Crystal record: Zn4HgSnS6 (P-3m1)

This crystal was built from Pb4CdSnTe6 (P-3m1; itself made from PbTe by substitution) by replacing Cd by Hg, then replacing Te by S, then replacing Pb by Zn.

How was it computed?
PBE: plane-wave DFT, gave the structure
PET-OMat-S: machine-learned potential, relaxed for itself

Computing times, on virtual CPUs of a shared Intel Xeon (Granite Rapids) server
Method | k-points | One run
PBE | 9×9×2 | 27 s on 1 CPU
PET-OMat-S | n/a | under 1 s on 1 CPU
One run is the wall time to compute the 12-atom cell from scratch, at fixed geometry with those k-points, plus any analysis of its bands, orbitals and charges, which differs between methods.

A machine-learned potential finds that this structure, once disturbed, distorts and gains at least 192 meV per atom. The density of states is a broadened average over interpolated bands, and can be 20% or more from the value at the Fermi level itself. The formation energy's elemental references include the S8 molecule.

What does the calculation predict?
Property | PBE | PET-OMat-S
Formation energy (eV/atom) | −0.384 | −0.371
Volume per atom (Å³) | 18.69 | 18.90
Density of states within 0.4 eV of E_F (states/eV per atom) | 0.14 | n/a

It has no band gap in PBE.

What is known of its stability?
At 0 K, PET-OMat-S finds it unstable, with imaginary vibration at the zone centre (down to 76i cm⁻¹).

Where are the atoms?
data_Zn4HgSnS6
_symmetry_space_group_name_H-M 'P-3m1'
_symmetry_Int_Tables_number 164
_cell_length_a 3.735
_cell_length_b 3.735
_cell_length_c 18.565
_cell_angle_alpha 90
_cell_angle_beta 90
_cell_angle_gamma 120
loop_
_atom_site_label
_atom_site_fract_x
_atom_site_fract_y
_atom_site_fract_z
Hg1 0 0 0
Sn1 0 0 0.5
S1 0.3333 0.6667 0.4044
S2 0 0 0.2524
S3 0.6667 0.3333 0.0973
Zn1 0.6667 0.3333 0.3215
Zn2 0.3333 0.6667 0.1654